Crystal record: Ru2P2SeS (Pc)

This crystal was derived from RuPSe (P21/c) by making a 2 + 2 superlattice of Se and S (010) planes.

Method
Structure relaxed by HSE06 in the program VASP. Also run on that structure: LDA+SOC (GPAW). Relaxed separately: r2SCAN (VASP) and the machine-learned potential SevenNet-l3i5.

Computing times, on virtual CPUs of a shared Intel Xeon server
Method | k-points | One run
HSE06 (VASP) | 3×3×3 | not given
r2SCAN (VASP) | 5×5×5 | not given
LDA+SOC (GPAW) | 5×5×5 | 4.3 min on 4 CPUs
mTASK (VASP) | 5×5×5 | not given
mBJ (VASP) | 5×5×5 | not given
HSEsol (VASP) | 3×3×3 | not given
SevenNet-l3i5 | n/a | under 1 s on 1 CPU
One run is the wall time to compute the 12-atom cell from scratch, at fixed geometry with those k-points, plus any analysis of its bands, orbitals and charges, which differs between methods. Semilocal runs correct the energies, forces and stresses of HSE06 (VASP) for a coarse k-mesh, and a single run's time leaves them out.

The formation energy's elemental references include orthorhombic P and the S8 molecule. The HSE06 k-mesh is coarse, which can put its gap about 0.05 eV off.

Structure
data_Ru2P2SeS
_symmetry_space_group_name_H-M 'Pc'
_symmetry_Int_Tables_number 7
_cell_length_a 5.78
_cell_length_b 5.831
_cell_length_c 5.863
_cell_angle_alpha 90
_cell_angle_beta 111.33
_cell_angle_gamma 90
loop_
_atom_site_label
_atom_site_fract_x
_atom_site_fract_y
_atom_site_fract_z
P1 0.6514 0.1308 0.8744
P2 0.3538 0.3787 0.1208
S1 0.8337 0.6296 0.1928
Se1 0.1659 0.1284 0.3068
Ru1 0.7688 0.2516 0.2955
Ru2 0.2264 0.7388 0.2096

Stability
At 0 K, SevenNet-l3i5 finds no imaginary vibration at the zone centre.

Properties
Property | Method and value
Band gap (eV) | HSE06 gives 1.13, r2SCAN gives 0.51, LDA+SOC gives 0.48
Formation energy (eV/atom) | HSE06 gives −0.694, r2SCAN gives −0.599, SevenNet-l3i5 gives −0.531
Volume per atom (Å³) | HSE06 gives 15.34, r2SCAN gives 15.72, SevenNet-l3i5 gives 15.96
Bulk modulus (GPa) | SevenNet-l3i5 gives 150
Harmonic-mean electron mass (m_e) | r2SCAN gives 1.187
Harmonic-mean hole mass (m_e) | r2SCAN gives 0.64

In HSE06 the gap is indirect; the conduction edge is mainly Ru d.